Relaxed structures: Mg3Y3Pt2Al

In Mg3Y3Pt2Al, one Y atom in 9 was replaced by La, Er or Hf. All runs used one cell of 27 atoms, in which the atoms and the lattice relaxed.

Mg3Y3Pt2Al (P31m), relaxed in r2SCAN:
{"group": "P31m", "cell": {"a": 7.609, "c": 3.952}, "sites": [["Al", "1a", 0, 0, 0.9997], ["Mg", "3c", 0, 0.743, 0.5001], ["Pt", "2b", "1/3", "2/3", 0.4996], ["Y", "3c", 0, 0.4182, 0.0003]]}

Mg3Y3Pt2Al (P31m), relaxed in PBEsol:
{"group": "P31m", "cell": {"a": 7.548, "c": 3.918}, "sites": [["Al", "1a", 0, 0, 0.0003], ["Mg", "3c", 0, 0.2589, 0.4999], ["Pt", "2b", "1/3", "2/3", 0.5004], ["Y", "3c", 0, 0.5826, 0.9998]]}

Mg3Y3Pt2Al (P31m), relaxed in HISS:
{"group": "P31m", "cell": {"a": 7.649, "c": 3.931}, "sites": [["Al", "1a", 0, 0, 0.9997], ["Mg", "3c", 0, 0.7426, 0.5001], ["Pt", "2b", "1/3", "2/3", 0.4997], ["Y", "3c", 0, 0.4179, 0.0002]]}

Mg3Y3Pt2Al (P31m), relaxed in HSE06:
{"group": "P31m", "cell": {"a": 7.636, "c": 3.936}, "sites": [["Al", "1a", 0, 0, 0.0004], ["Mg", "3c", 0, 0.2577, 0.4999], ["Pt", "2b", "1/3", "2/3", 0.5004], ["Y", "3c", 0, 0.5822, 0.9997]]}

La substituting for Y in Mg3Y3Pt2Al (P31m), 1 in 9, relaxed in r2SCAN:
27
Lattice="-3.8011 6.6172 -3.9836 7.6045 0 -3.9859 -3.8011 -6.6172 -3.9836" pbc="T T T"
Mg -1.918 0 -10.044
Mg 0.945 -1.696 -9.938
Mg 0.945 1.696 -9.938
Y 2.221 -3.851 -7.984
Y -1.582 -2.788 -7.972
La -4.341 0 -7.965
Y -1.582 2.788 -7.972
Y 2.221 3.851 -7.984
Al -0.094 0 -7.945
Y 3.128 0 -7.927
Mg -2.82 -4.897 -5.996
Pt 0.018 -4.392 -6.025
Pt 3.798 -2.212 -5.984
Mg 0.958 -1.703 -5.98
Mg 5.654 0 -6.011
Mg 0.958 1.703 -5.98
Pt 3.798 2.212 -5.984
Pt 0.018 4.392 -6.025
Mg -2.82 4.897 -5.996
Pt -3.8 -2.22 -5.917
Mg -1.935 0 -5.86
Pt -3.8 2.22 -5.917
Y -1.595 -2.767 -3.968
Al 0.048 0 -3.961
Y 3.194 0 -4.035
Y -1.595 2.767 -3.968
Al 0.01 0 -0.043

La substituting for Y in Mg3Y3Pt2Al (P31m), 1 in 9, relaxed in PBEsol:
27
Lattice="-3.7688 6.5568 -3.9519 7.5398 0 -3.9539 -3.7688 -6.5568 -3.9519" pbc="T T T"
Mg -1.919 0 -9.957
Mg 0.948 -1.693 -9.86
Mg 0.948 1.693 -9.86
Y 2.204 -3.821 -7.918
Y -1.569 -2.753 -7.909
La -4.318 0 -7.902
Al -0.081 0 -7.884
Y 3.102 0 -7.866
Y -1.569 2.753 -7.909
Y 2.204 3.821 -7.918
Pt 0.015 -4.356 -5.976
Mg 5.59 0 -5.959
Pt 0.015 4.356 -5.976
Mg -2.788 -4.841 -5.947
Pt -3.768 -2.194 -5.872
Pt 3.767 -2.191 -5.935
Mg 0.96 -1.7 -5.932
Mg 0.96 1.7 -5.932
Pt -3.768 2.194 -5.872
Pt 3.767 2.191 -5.935
Mg -2.788 4.841 -5.947
Mg -1.934 0 -5.823
Y 3.159 0 -3.999
Y -1.577 -2.739 -3.938
Al 0.041 0 -3.931
Y -1.577 2.739 -3.938
Al 0.006 0 -0.04

La substituting for Y in Mg3Y3Pt2Al (P31m), 1 in 9, relaxed in HISS:
27
Lattice="-3.8251 6.666 -3.9505 7.6531 0 -3.9531 -3.8251 -6.666 -3.9505" pbc="T T T"
Mg -1.935 0 -9.97
Mg 0.953 -1.711 -9.856
Mg 0.953 1.711 -9.856
Y 2.235 -3.885 -7.92
Y -1.594 -2.8 -7.908
La -4.371 0 -7.9
Al -0.103 0 -7.876
Y 3.14 0 -7.858
Y -1.594 2.8 -7.908
Y 2.235 3.885 -7.92
Pt 0.025 -4.421 -5.983
Mg 5.681 0 -5.962
Pt 0.025 4.421 -5.983
Mg -2.829 -4.926 -5.947
Pt -3.821 -2.241 -5.859
Pt 3.821 -2.228 -5.936
Mg 0.964 -1.72 -5.929
Mg 0.964 1.72 -5.929
Pt -3.821 2.241 -5.859
Pt 3.821 2.228 -5.936
Mg -2.829 4.926 -5.947
Mg -1.954 0 -5.801
Y 3.211 0 -4.006
Y -1.602 -2.783 -3.931
Al 0.05 0 -3.92
Y -1.602 2.783 -3.931
Al 0.016 0 -0.052

La substituting for Y in Mg3Y3Pt2Al (P31m), 1 in 9, relaxed in HSE06:
27
Lattice="-3.8161 6.6522 -3.9592 7.6349 0 -3.9617 -3.8161 -6.6522 -3.9592" pbc="T T T"
Mg -1.935 0 -9.986
Mg 0.954 -1.71 -9.878
Mg 0.954 1.71 -9.878
Y 2.231 -3.877 -7.937
Y -1.588 -2.795 -7.925
La -4.365 0 -7.917
Al -0.098 0 -7.895
Y 3.134 0 -7.877
Y -1.588 2.795 -7.925
Y 2.231 3.877 -7.937
Mg -2.823 -4.915 -5.96
Pt 0.022 -4.413 -5.993
Mg 5.666 0 -5.973
Pt 0.022 4.413 -5.993
Mg -2.823 4.915 -5.96
Pt -3.813 -2.234 -5.876
Pt 3.814 -2.224 -5.948
Mg 0.965 -1.719 -5.942
Mg 0.965 1.719 -5.942
Pt -3.813 2.234 -5.876
Pt 3.814 2.224 -5.948
Mg -1.953 0 -5.821
Y 3.202 0 -4.013
Y -1.599 -2.777 -3.942
Al 0.046 0 -3.932
Y -1.599 2.777 -3.942
Al 0.012 0 -0.048

Hf substituting for Y in Mg3Y3Pt2Al (P31m), 1 in 9, relaxed in r2SCAN:
27
Lattice="-3.8244 6.5381 -3.8967 7.6511 0 -3.8988 -3.8244 -6.5381 -3.8967" pbc="T T T"
Mg 1.02 -1.674 -9.776
Mg 1.02 1.674 -9.776
Mg -1.961 0 -9.652
Y 2.227 -3.799 -7.787
Y -1.548 -2.74 -7.782
Al -7.607 0 -7.778
Hf -4.515 0 -7.815
Al 0.099 0 -7.791
Y 3.239 0 -7.834
Y -1.548 2.74 -7.782
Y 2.227 3.799 -7.787
Pt -3.859 -2.088 -5.989
Mg -1.986 0 -5.98
Pt -3.859 2.088 -5.989
Mg -2.857 -4.86 -5.841
Pt 3.832 -2.173 -5.834
Mg 0.997 -1.695 -5.819
Mg 5.688 0 -5.805
Mg 0.997 1.695 -5.819
Pt 3.832 2.173 -5.834
Mg -2.857 4.86 -5.841
Pt -0.035 -4.455 -5.714
Pt -0.035 4.455 -5.714
Y -1.626 -2.717 -3.919
Al -0.055 0 -3.919
Y -1.626 2.717 -3.919
Y 3.183 0 -3.839

Hf substituting for Y in Mg3Y3Pt2Al (P31m), 1 in 9, relaxed in PBEsol:
27
Lattice="-3.7967 6.4942 -3.8583 7.5966 0 -3.8611 -3.7967 -6.4942 -3.8583" pbc="T T T"
Mg 1.017 -1.677 -9.681
Mg 1.017 1.677 -9.681
Mg -1.956 0 -9.562
Y 3.207 0 -7.759
Y 2.212 -3.779 -7.711
Y -1.524 -2.715 -7.703
Al -7.551 0 -7.708
Hf -4.487 0 -7.741
Al 0.099 0 -7.71
Y -1.524 2.715 -7.703
Y 2.212 3.779 -7.711
Pt -3.829 -2.083 -5.933
Mg -1.986 0 -5.918
Pt -3.829 2.083 -5.933
Mg -2.832 -4.807 -5.788
Pt 3.803 -2.158 -5.776
Mg 0.999 -1.701 -5.755
Mg 0.999 1.701 -5.755
Pt 3.803 2.158 -5.776
Mg -2.832 4.807 -5.788
Pt -0.031 -4.415 -5.656
Mg 5.627 0 -5.748
Pt -0.031 4.415 -5.656
Y -1.619 -2.685 -3.883
Al -0.054 0 -3.878
Y -1.619 2.685 -3.883
Y 3.155 0 -3.797

Hf substituting for Y in Mg3Y3Pt2Al (P31m), 1 in 9, relaxed in HISS:
27
Lattice="-3.8588 6.5433 -3.8774 7.7192 0 -3.8786 -3.8588 -6.5433 -3.8774" pbc="T T T"
Mg 1.028 -1.678 -9.731
Mg 1.028 1.678 -9.731
Mg -1.988 0 -9.59
Y 2.259 -3.792 -7.754
Hf -4.578 0 -7.769
Al 0.094 0 -7.753
Y 3.257 0 -7.804
Y 2.259 3.792 -7.754
Y -1.547 -2.756 -7.739
Al -7.694 0 -7.735
Y -1.547 2.756 -7.739
Pt -3.899 -2.083 -5.972
Mg -2.007 0 -5.955
Pt -3.899 2.083 -5.972
Mg -2.88 -4.863 -5.806
Pt 3.862 -2.166 -5.806
Mg 1.011 -1.7 -5.791
Mg 5.735 0 -5.782
Mg 1.011 1.7 -5.791
Pt 3.862 2.166 -5.806
Mg -2.88 4.863 -5.806
Pt -0.042 -4.468 -5.67
Pt -0.042 4.468 -5.67
Y -1.628 -2.723 -3.898
Al -0.05 0 -3.901
Y -1.628 2.723 -3.898
Y 3.207 0 -3.815

Hf substituting for Y in Mg3Y3Pt2Al (P31m), 1 in 9, relaxed in HSE06:
27
Lattice="-3.8502 6.5382 -3.8842 7.7024 0 -3.8859 -3.8502 -6.5382 -3.8842" pbc="T T T"
Mg 1.026 -1.68 -9.747
Mg 1.026 1.68 -9.747
Mg -1.983 0 -9.614
Y 2.252 -3.794 -7.767
Y -1.546 -2.748 -7.754
Al -7.671 0 -7.753
Hf -4.561 0 -7.786
Al 0.094 0 -7.766
Y 3.249 0 -7.815
Y -1.546 2.748 -7.754
Y 2.252 3.794 -7.767
Pt -3.889 -2.085 -5.975
Mg -2.004 0 -5.961
Pt -3.889 2.085 -5.975
Mg -2.872 -4.853 -5.818
Pt 3.854 -2.166 -5.816
Mg 1.01 -1.701 -5.801
Mg 5.718 0 -5.792
Mg 1.01 1.701 -5.801
Pt 3.854 2.166 -5.816
Mg -2.872 4.853 -5.818
Pt -0.039 -4.46 -5.688
Pt -0.039 4.46 -5.688
Y -1.626 -2.718 -3.905
Al -0.05 0 -3.905
Y -1.626 2.718 -3.905
Y 3.2 0 -3.823
